Ba3Sc2Bi4 (C2/m)

The starting structure is a calculated one from the Alexandria database (agm003340019).

How was it computed?
Our DFT code relaxed the cell in PBEsol, with our DFT code's soft PAW datasets, plane waves to 420 eV, Gaussian smearing of 0.02 eV. That geometry also served for the hybrid HSE06 (VASP). A copy was also relaxed with the machine-learned potential PET-OMat-S.

Computing times, on virtual CPUs of a shared AMD EPYC server
Method | k-points | One run
PBEsol (our DFT code) | 5×5×3 | 56 s on 1 CPU
r2SCAN (our DFT code) | 5×5×3 | 44 s on 1 CPU
HISS (our DFT code) | 3×3×2 | 73 s on 1 CPU
HSE06 (VASP) | 3×3×2 | not given
HSE06 (our DFT code) | 3×3×2 | 65 s on 1 CPU
PET-OMat-S | n/a | under 1 s on 1 CPU
One run is the wall time to compute the 9-atom cell from scratch, at fixed geometry with those k-points, plus any analysis of its bands, orbitals and charges, which differs between methods.

Spin-orbit coupling is left out of the properties listed below, though the crystal holds Bi.

Where are the atoms?
The crystal is monoclinic (C2/m). Its primitive cell in JSON:
{"lattice_angstrom": [[7.6098, -2.4644, 0.0116], [7.6098, 2.4644, 0.0116], [-5.435, 0.0, 8.9633]], "species": ["Sc", "Sc", "Ba", "Ba", "Ba", "Bi", "Bi", "Bi", "Bi"], "fractional": [[0.3168, 0.3168, 0.643], [0.6832, 0.6832, 0.357], [0.0, 0.0, 0.0], [0.3672, 0.3672, 0.2721], [0.6328, 0.6328, 0.7279], [0.0959, 0.0959, 0.4088], [0.9041, 0.9041, 0.5912], [0.3188, 0.3188, 0.9109], [0.6812, 0.6812, 0.0891]]}

What does the calculation predict?
Band gap (eV): PBEsol gives 0.23, HSE06 gives 0.61
Formation energy (eV/atom): PBEsol gives −0.817, PET-OMat-S gives −0.766
Volume per atom (Å³): PBEsol gives 37.39, PET-OMat-S gives 40.29
Bulk modulus (GPa): PBEsol gives 26, PET-OMat-S gives 22

What is known of its stability?
At 0 K, PBEsol finds no imaginary vibration at the zone centre.